Relaxed structures: GeBi4Te7

A uniaxial stress strained GeBi4Te7 along [0001]. Positive strain is tensile. Indices refer to the conventional cell of the ordered crystal (P-3m1). The atoms and the rest of the lattice relaxed, so that the only stress is the imposed one.

GeBi4Te7 (P-3m1), -0.5% uniaxial strain along [0001], relaxed in rev-vdW-DF2 (Quantum ESPRESSO):
{"group": "P-3m1", "cell": {"a": 4.391, "c": 23.928}, "sites": [["Bi", "2d", "1/3", "2/3", 0.5855], ["Bi", "2d", "1/3", "2/3", 0.845], ["Ge", "1a", 0, 0, 0], ["Te", "1b", 0, 0, 0.5], ["Te", "2c", 0, 0, 0.2277], ["Te", "2d", "1/3", "2/3", 0.0685], ["Te", "2d", "1/3", "2/3", 0.3417]]}

GeBi4Te7 (P-3m1), -1% uniaxial strain along [0001], relaxed in rev-vdW-DF2 (Quantum ESPRESSO):
{"group": "P-3m1", "cell": {"a": 4.397, "c": 23.808}, "sites": [["Bi", "2d", "1/3", "2/3", 0.5857], ["Bi", "2d", "1/3", "2/3", 0.8447], ["Ge", "1a", 0, 0, 0], ["Te", "1b", 0, 0, 0.5], ["Te", "2c", 0, 0, 0.2282], ["Te", "2d", "1/3", "2/3", 0.0686], ["Te", "2d", "1/3", "2/3", 0.3413]]}

GeBi4Te7 (P-3m1), -1.5% uniaxial strain along [0001], relaxed in rev-vdW-DF2 (Quantum ESPRESSO):
{"group": "P-3m1", "cell": {"a": 4.403, "c": 23.688}, "sites": [["Bi", "2d", "1/3", "2/3", 0.5859], ["Bi", "2d", "1/3", "2/3", 0.8445], ["Ge", "1a", 0, 0, 0], ["Te", "1b", 0, 0, 0.5], ["Te", "2c", 0, 0, 0.2287], ["Te", "2d", "1/3", "2/3", 0.0687], ["Te", "2d", "1/3", "2/3", 0.3409]]}

GeBi4Te7 (P-3m1), -1.5% uniaxial strain along [0001], other dimensions held, relaxed in rev-vdW-DF2 (Quantum ESPRESSO):
{"group": "P-3m1", "cell": {"a": 4.386, "c": 23.688}, "sites": [["Bi", "2d", "1/3", "2/3", 0.586], ["Bi", "2d", "1/3", "2/3", 0.8444], ["Ge", "1a", 0, 0, 0], ["Te", "1b", 0, 0, 0.5], ["Te", "2c", 0, 0, 0.229], ["Te", "2d", "1/3", "2/3", 0.0687], ["Te", "2d", "1/3", "2/3", 0.3406]]}
